Relaxed structures: Cs3La3Si2I4

Biaxial strain was applied to Cs3La3Si2I4 in the (001) plane. Positive strain is tensile. Indices refer to the conventional cell of the ordered crystal (Cc). The atoms and the rest of the lattice relaxed, so that the only stress is the imposed one.

Cs3La3Si2I4 (Cc), -0.5% biaxial strain in the (001) plane, relaxed in PBE:
{"group": "Cc", "cell": {"a": 10.195, "b": 14.448, "c": 15.64, "beta": 107.16}, "sites": [["Cs", "4a", 0.1729, 0.3687, 0.1969], ["Cs", "4a", 0.1829, 0.1308, 0.6303], ["Cs", "4a", 0.3919, 0.3799, 0.5033], ["I", "4a", 0.0468, 0.2822, 0.3931], ["I", "4a", 0.2567, 0.3809, 0.7057], ["I", "4a", 0.2884, 0.37, 0.9885], ["I", "4a", 0.3907, 0.079, 0.463], ["La", "4a", 0.0211, 0.3246, 0.8065], ["La", "4a", 0.1026, 0.0737, 0.301], ["La", "4a", 0.3101, 0.1434, 0.9956], ["Si", "4a", 0.0762, 0.1257, 0.8395], ["Si", "4a", 0.2596, 0.1209, 0.1767]]}

Cs3La3Si2I4 (Cc), +0.5% biaxial strain in the (001) plane, relaxed in PBE:
{"group": "Cc", "cell": {"a": 10.297, "b": 14.593, "c": 15.538, "beta": 107.61}, "sites": [["Cs", "4a", 0.1093, 0.1168, 0.9977], ["Cs", "4a", 0.3126, 0.3688, 0.8687], ["Cs", "4a", 0.3253, 0.1316, 0.3025], ["I", "4a", 0.108, 0.4232, 0.0372], ["I", "4a", 0.212, 0.1319, 0.5112], ["I", "4a", 0.2457, 0.1183, 0.7941], ["I", "4a", 0.452, 0.2201, 0.1061], ["La", "4a", 0.1904, 0.3563, 0.5046], ["La", "4a", 0.3972, 0.427, 0.1991], ["La", "4a", 0.4805, 0.1765, 0.6938], ["Si", "4a", 0.2422, 0.3787, 0.3233], ["Si", "4a", 0.4247, 0.3744, 0.6617]]}

Cs3La3Si2I4 (Cc), +1% biaxial strain in the (001) plane, relaxed in PBE:
{"group": "Cc", "cell": {"a": 10.349, "b": 14.666, "c": 15.489, "beta": 107.82}, "sites": [["Cs", "4a", 0.1755, 0.3683, 0.1977], ["Cs", "4a", 0.1896, 0.1314, 0.6319], ["Cs", "4a", 0.39, 0.3849, 0.5018], ["I", "4a", 0.0487, 0.2787, 0.3943], ["I", "4a", 0.253, 0.382, 0.706], ["I", "4a", 0.2877, 0.3671, 0.9889], ["I", "4a", 0.3927, 0.0756, 0.4627], ["La", "4a", 0.0187, 0.3229, 0.806], ["La", "4a", 0.103, 0.0727, 0.3009], ["La", "4a", 0.3092, 0.1439, 0.9953], ["Si", "4a", 0.0749, 0.1256, 0.8377], ["Si", "4a", 0.257, 0.1215, 0.1767]]}

Cs3La3Si2I4 (Cc), +1% biaxial strain in the (001) plane, other dimensions held, relaxed in PBE:
{"group": "Cc", "cell": {"a": 10.349, "b": 14.666, "c": 15.602, "beta": 107.57}, "sites": [["Cs", "4a", 0.1098, 0.115, 0.9977], ["Cs", "4a", 0.3124, 0.3686, 0.8687], ["Cs", "4a", 0.3247, 0.1316, 0.3024], ["I", "4a", 0.1083, 0.4241, 0.038], ["I", "4a", 0.2144, 0.1332, 0.5117], ["I", "4a", 0.2446, 0.1184, 0.7928], ["I", "4a", 0.4504, 0.2214, 0.1049], ["La", "4a", 0.1918, 0.3563, 0.505], ["La", "4a", 0.396, 0.4273, 0.1992], ["La", "4a", 0.4811, 0.1774, 0.6942], ["Si", "4a", 0.2418, 0.3786, 0.3234], ["Si", "4a", 0.4247, 0.3746, 0.6619]]}
